Relaxed structures: Ga4TeSeS2

In Ga4TeSeS2, one Se atom in 4 was replaced by Br, Sb or Bi. All runs used one cell of 32 atoms, in which the atoms and the lattice relaxed.

Br substituting for Se in Ga4TeSeS2 (P3m1), 1 in 4, relaxed in PBE+D3(BJ) (GPAW):
{"group": "P3m1", "cell": {"a": 7.575, "c": 15.834}, "sites": [["Br", "1a", 0, 0, 0.3762], ["Ga", "1a", 0, 0, 0.6886], ["Ga", "1a", 0, 0, 0.8433], ["Ga", "1b", "1/3", "2/3", 0.1612], ["Ga", "1b", "1/3", "2/3", 0.3175], ["Ga", "3d", 0.3397, 0.1699, 0.1594], ["Ga", "3d", 0.3863, 0.1932, 0.3123], ["Ga", "3d", 0.5006, 0.0011, 0.8427], ["Ga", "3d", 0.5012, 0.0024, 0.6881], ["S", "1a", 0, 0, 0.1026], ["S", "1b", "1/3", "2/3", 0.9054], ["S", "3d", 0.0016, 0.5008, 0.0964], ["S", "3d", 0.3336, 0.1668, 0.907], ["Se", "3d", 0.0065, 0.5033, 0.3978], ["Te", "1b", "1/3", "2/3", 0.6002], ["Te", "3d", 0.3323, 0.1661, 0.598]]}

Sb substituting for Se in Ga4TeSeS2 (P3m1), 1 in 4, relaxed in PBE+D3(BJ) (GPAW):
{"group": "P3m1", "cell": {"a": 7.57, "c": 15.779}, "sites": [["Ga", "1a", 0, 0, 0.687], ["Ga", "1a", 0, 0, 0.8425], ["Ga", "1b", "1/3", "2/3", 0.1599], ["Ga", "1b", "1/3", "2/3", 0.3161], ["Ga", "3d", 0.0006, 0.5003, 0.8438], ["Ga", "3d", 0.0009, 0.5004, 0.6885], ["Ga", "3d", 0.3239, 0.162, 0.3159], ["Ga", "3d", 0.3336, 0.1668, 0.1601], ["S", "1a", 0, 0, 0.0954], ["S", "1b", "1/3", "2/3", 0.9076], ["S", "3d", 0.0009, 0.5005, 0.0955], ["S", "3d", 0.3329, 0.1664, 0.9065], ["Sb", "1a", 0, 0, 0.4119], ["Se", "3d", 0.5013, 0.0025, 0.3879], ["Te", "1b", "1/3", "2/3", 0.5958], ["Te", "3d", 0.3353, 0.1676, 0.5964]]}

Bi substituting for Se in Ga4TeSeS2 (P3m1), 1 in 4, relaxed in PBE+D3(BJ) (GPAW):
{"group": "P3m1", "cell": {"a": 7.542, "c": 16.071}, "sites": [["Bi", "1a", 0, 0, 0.4191], ["Ga", "1a", 0, 0, 0.6892], ["Ga", "1a", 0, 0, 0.8417], ["Ga", "1b", "1/3", "2/3", 0.1597], ["Ga", "1b", "1/3", "2/3", 0.3131], ["Ga", "3d", 0.0025, 0.5012, 0.8436], ["Ga", "3d", 0.0054, 0.5027, 0.6913], ["Ga", "3d", 0.3248, 0.1624, 0.3113], ["Ga", "3d", 0.334, 0.167, 0.1585], ["S", "1a", 0, 0, 0.095], ["S", "1b", "1/3", "2/3", 0.9082], ["S", "3d", 0.0014, 0.5007, 0.0952], ["S", "3d", 0.3329, 0.1665, 0.9051], ["Se", "3d", 0.5011, 0.0023, 0.3857], ["Te", "1b", "1/3", "2/3", 0.5974], ["Te", "3d", 0.3378, 0.1689, 0.6014]]}
